Relaxed structures: CuTeAsSe

In CuTeAsSe, every As atom was replaced by P or Bi. Each began in the structure of CuTeAsSe, and the atoms and the lattice relaxed within its symmetry.

CuTeAsSe (R3m), unstable to distortion according to a learned potential, relaxed in PBEsol (GPAW):
{"group": "R3m", "cell": {"a": 4.406, "c": 17.903}, "sites": [["As", "3a", 0, 0, 0.4924], ["Cu", "3a", 0, 0, 0.9993], ["Se", "3a", 0, 0, 0.1342], ["Te", "3a", 0, 0, 0.6371]]}

CuTeAsSe (R3m), unstable to distortion according to a learned potential, relaxed in r2SCAN (VASP):
{"group": "R3m", "cell": {"a": 4.446, "c": 18.128}, "sites": [["As", "3a", 0, 0, 0.493], ["Cu", "3a", 0, 0, 0.0001], ["Se", "3a", 0, 0, 0.1342], ["Te", "3a", 0, 0, 0.6358]]}

CuTeAsSe (R3m), unstable to distortion according to a learned potential, relaxed in mBEEF (VASP):
{"group": "R3m", "cell": {"a": 4.424, "c": 18.192}, "sites": [["As", "3a", 0, 0, 0.4939], ["Cu", "3a", 0, 0, 0.9992], ["Se", "3a", 0, 0, 0.1346], ["Te", "3a", 0, 0, 0.6354]]}

CuTePSe (R3m), unstable to distortion according to a learned potential, relaxed in PBEsol (GPAW):
{"group": "R3m", "cell": {"a": 4.304, "c": 17.579}, "sites": [["Cu", "3a", 0, 0, 0], ["P", "3a", 0, 0, 0.5072], ["Se", "3a", 0, 0, 0.8634], ["Te", "3a", 0, 0, 0.3664]]}

CuTePSe (R3m), unstable to distortion according to a learned potential, relaxed in mBEEF (VASP):
{"group": "R3m", "cell": {"a": 4.331, "c": 17.795}, "sites": [["Cu", "3a", 0, 0, 0.0004], ["P", "3a", 0, 0, 0.494], ["Se", "3a", 0, 0, 0.137], ["Te", "3a", 0, 0, 0.6318]]}

CuTeBiSe (R3m), unstable to distortion according to a learned potential, relaxed in HSE06 (VASP) (doubtful: two programs disagree under PBEsol):
{"group": "R3m", "cell": {"a": 4.745, "c": 19.049}, "sites": [["Bi", "3a", 0, 0, 0.5072], ["Cu", "3a", 0, 0, 0.0014], ["Se", "3a", 0, 0, 0.87], ["Te", "3a", 0, 0, 0.3582]]}

CuTeBiSe (R3m), unstable to distortion according to a learned potential, relaxed in r2SCAN (VASP) (doubtful: two programs disagree under PBEsol):
{"group": "R3m", "cell": {"a": 4.71, "c": 19.286}, "sites": [["Bi", "3a", 0, 0, 0.4945], ["Cu", "3a", 0, 0, 0.9991], ["Se", "3a", 0, 0, 0.1264], ["Te", "3a", 0, 0, 0.643]]}

CuTeBiSe (R3m), unstable to distortion according to a learned potential, relaxed in mBEEF (VASP):
{"group": "R3m", "cell": {"a": 4.667, "c": 19.784}, "sites": [["Bi", "3a", 0, 0, 0.503], ["Cu", "3a", 0, 0, 0.9994], ["Se", "3a", 0, 0, 0.8759], ["Te", "3a", 0, 0, 0.3586]]}

CuTePSe (R3m), held on the lattice of CuTeAsSe, relaxed in HSE06 (VASP):
{"group": "R3m", "cell": {"a": 4.45, "c": 18.105}, "sites": [["Cu", "3a", 0, 0, 0.0004], ["P", "3a", 0, 0, 0.4948], ["Se", "3a", 0, 0, 0.1374], ["Te", "3a", 0, 0, 0.6305]]}

CuTePSe (R3m), held on the lattice of CuTeAsSe, relaxed in PBEsol (GPAW):
{"group": "R3m", "cell": {"a": 4.406, "c": 17.904}, "sites": [["Cu", "3a", 0, 0, 0.0006], ["P", "3a", 0, 0, 0.4938], ["Se", "3a", 0, 0, 0.1359], ["Te", "3a", 0, 0, 0.6328]]}

CuTePSe (R3m), held on the lattice of CuTeAsSe, relaxed in r2SCAN (VASP):
{"group": "R3m", "cell": {"a": 4.446, "c": 18.128}, "sites": [["Cu", "3a", 0, 0, 0.0014], ["P", "3a", 0, 0, 0.4945], ["Se", "3a", 0, 0, 0.1357], ["Te", "3a", 0, 0, 0.6316]]}

CuTePSe (R3m), held on the lattice of CuTeAsSe, relaxed in mBEEF (VASP):
{"group": "R3m", "cell": {"a": 4.424, "c": 18.194}, "sites": [["Cu", "3a", 0, 0, 0.9979], ["P", "3a", 0, 0, 0.5052], ["Se", "3a", 0, 0, 0.8639], ["Te", "3a", 0, 0, 0.3698]]}
